Crystal record: NiPtCd2Al8 (P2/m)

This crystal was derived from PtCdAl4 (R-3m; itself made from AuGa2 by substitution) by replacing 50% of the Pt by Ni in an ordered pattern.

PBEsol: plane-wave DFT (VASP), gave the structure
PET-OMat-S: machine-learned potential, relaxed for itself

Computing times, on virtual CPUs of a shared server
Method | k-points | One run
PBEsol (VASP) | 10×6×6 | 4.7 min on 2 CPUs
PET-OMat-S | n/a | under 1 s on 1 CPU
One run is the wall time to compute the 12-atom cell from scratch, at fixed geometry with those k-points, plus any analysis of its bands, orbitals and charges, which differs between methods.

The density of states is a broadened average over interpolated bands, and can be 20% or more from the value at the Fermi level itself. The properties listed below are for a state with no moment on Ni.

Formation energy (eV/atom): PBEsol gives −0.243, PET-OMat-S gives −0.238
Volume per atom (Å³): PBEsol gives 18.03, PET-OMat-S gives 18.65
Bulk modulus (GPa): PET-OMat-S gives 80
Density of states within 0.4 eV of E_F (states/eV per atom): PBEsol gives 0.32

It has no band gap in PBEsol.

At 0 K, PET-OMat-S finds no imaginary vibration in a supercell of 24 atoms.

{"space_group": "P2/m (No. 10)", "abc_angstrom": [7.324, 4.185, 7.486], "angles": [90, 109.42, 90], "sites": [["Al", "2n", 0.1129, 0.5, 0.8319], ["Al", "2m", 0.3832, 0, 0.1509], ["Al", "2m", 0.1252, 0, 0.4004], ["Al", "2n", 0.3567, 0.5, 0.5996], ["Cd", "1a", 0, 0, 0], ["Cd", "1e", 0.5, 0.5, 0], ["Ni", "1f", 0, 0.5, 0.5], ["Pt", "1g", 0.5, 0, 0.5]]}